Tetragonal Sc2AlC2 from first principles

This crystal was derived from Sc2BC2 (I4/mmm) by replacing B by Al.

The geometry is from r2SCAN (500 eV cutoff) under symmetry constraints. Values from PBEsol follow a separate relaxation.

Computing times, on virtual CPUs of a shared Intel Xeon (Granite Rapids) server
Method | k-points | One run
r2SCAN | 12×12×12 | 97 s on 1 CPU
PBEsol | 12×12×12 | 26 s on 1 CPU
r2SCAN+rVV10 | 12×12×12 | 60 s on 1 CPU
One run is the wall time to compute the 5-atom cell from scratch, at fixed geometry with those k-points, plus any analysis of its bands, orbitals and charges, which differs between methods.

The formation energy's elemental references include diamond-cubic C. The plasma energy is the unscreened one, from the bands' slopes on the Fermi surface, which was sampled on a fine grid of its own, and not on the k-mesh. It is not the plasmon's energy, which is shifted by transitions between bands. Among metals that have been measured, Drude fits to optical data mostly come within 10% of such values for simple and noble metals. They are up to about 40% lower for transition metals and their compounds, and lower still for strongly correlated ones. The mean over directions is a root mean square. The product ρλ of resistivity and mean free path follows from the Fermi surface alone, which was sampled on a fine grid of its own, and not on the k-mesh. It assumes one mean free path λ for all electrons, and gives neither ρ nor λ by itself. The smaller it is, the less resistivity a thin film's or wire's surfaces add. As a guide to real films it is rough: among metals that have been measured, fits to resistivity against thickness match it for some, and are larger for most, at times tenfold. The mean over directions is a harmonic one.

The crystal is tetragonal (I4/mmm). Its primitive cell in JSON:
{"lattice_angstrom": [[-3.3188, 0.0, 0.0], [0.0, 3.3188, 0.0], [1.6594, -1.6594, -6.248]], "species": ["Al", "C", "C", "Sc", "Sc"], "fractional": [[0.0, 0.0, 0.0], [0.1554, 0.1554, 0.3108], [0.8446, 0.8446, 0.6892], [0.3377, 0.3377, 0.6754], [0.6623, 0.6623, 0.3246]]}

Property | Method and value
Formation energy (eV/atom) | r2SCAN gives −0.588, PBEsol gives −0.461
Volume per atom (Å³) | r2SCAN gives 13.76, PBEsol gives 13.42
Drude plasma energy (mean over directions), in eV | r2SCAN gives 4.45, PBEsol gives 4.62
Resistivity times mean free path, ρλ (mean over directions), in 10⁻¹⁶ Ω m² | r2SCAN gives 11.6, PBEsol gives 11.2

It has no band gap in r2SCAN, and the states at the Fermi level are mainly Sc d and C p.

At 0 K, PBEsol finds an imaginary vibration in a supercell of 135 atoms, which may only come from too few k-points.